Relaxed structures: Co3Zn2

In Co3Zn2, the spins of the Co atoms were started parallel, alternating in sign from one plane of Co to the next, or absent. Indices refer to the conventional cell of the ordered crystal (R-3m). On the cubic axes of the simpler crystal in which Co and Zn aren't told apart, (11-20) is of the type {110}. The atoms, the lattice and the sizes of the moments relaxed in each state.

Co3Zn2 (started in R-3m), spins alternating (11-20) planes, relaxed in PBE (VASP):
{"group": "C2/m", "cell": {"a": 4.513, "b": 2.524, "c": 10.408, "beta": 99.48}, "sites": [["Co", "2a", 0, 0, 0], ["Co", "4i", 0.1955, 0, 0.5913], ["Zn", "4i", 0.1007, 0.5, 0.7959]]}

Co3Zn2 (R-3m), no spin, relaxed in PBE (VASP):
{"group": "R-3m", "cell": {"a": 2.562, "c": 30.569}, "sites": [["Co", "3a", 0, 0, 0], ["Co", "6c", 0, 0, 0.1971], ["Zn", "6c", 0, 0, 0.4009]]}
